Monoclinic MnFe4Ni11 from first principles

The starting structure is that of Ni3Fe (I4/mmm), with 1/12 of the Ni replaced by Mn in one ordered arrangement.

Method
PBE: plane-wave DFT, gave the structure
MACE-MPA-0: machine-learned potential, relaxed for itself
r2SCAN: meta-GGA DFT, at the PBE geometry

Computing times, on virtual CPUs of a shared Intel Xeon (Granite Rapids) server
Method | k-points | One run
PBE | 10×10×3 | 3.2 min on 16 CPUs
r2SCAN | 10×10×3 | 3.4 min on 12 CPUs
MACE-MPA-0 | n/a | 1.2 s on 1 CPU
One run is the wall time to compute the 16-atom cell from scratch, at fixed geometry with those k-points, plus any analysis of its bands, orbitals and charges, which differs between methods.

The density of states is a broadened average over interpolated bands, and can be 20% or more from the value at the Fermi level itself. The formation energy's elemental references include antiferromagnetic fcc Mn. The spins were started parallel, and another order may lie lower. The k-mesh alone can make changes of about 3% in the density of states, so its trend here is hardly resolved.

Structure
The crystal is monoclinic (Cm). Its primitive cell in extended XYZ format, in Å:
16
Lattice="-0.52 3.9626 -1.7734 -0.52 3.9626 1.7734 12.8282 -0.0001 0" pbc="T T T"
Mn 0.498 2.481 0
Fe 12.752 0.011 0
Fe 3.019 1.968 0
Fe 5.9 3.966 0
Fe 8.827 5.944 0
Ni 0.957 4.947 0
Ni 1.454 7.441 0
Ni 3.915 6.939 0
Ni 3.444 4.46 0
Ni 5.429 1.489 0
Ni 7.879 0.994 0
Ni 6.374 6.439 0
Ni 8.35 3.468 0
Ni 10.819 2.971 0
Ni 10.325 0.484 0
Ni 11.297 5.435 0

Properties
Property | Method and value
Formation energy (eV/atom) | PBE gives −0.051, MACE-MPA-0 gives −0.057
Spin moment per atom (μB) | PBE gives 1.32, r2SCAN gives 1.45
Volume per atom (Å³) | PBE gives 11.27, MACE-MPA-0 gives 11.30
Bulk modulus (GPa) | MACE-MPA-0 gives 191
Density of states within 0.4 eV of E_F (states/eV per atom) | PBE gives 1.00, r2SCAN gives 0.72

It has no band gap in PBE, and the states at the Fermi level are mainly Ni d and Fe d.

Stability
At 0 K, MACE-MPA-0 finds no imaginary vibration in a supercell of 64 atoms.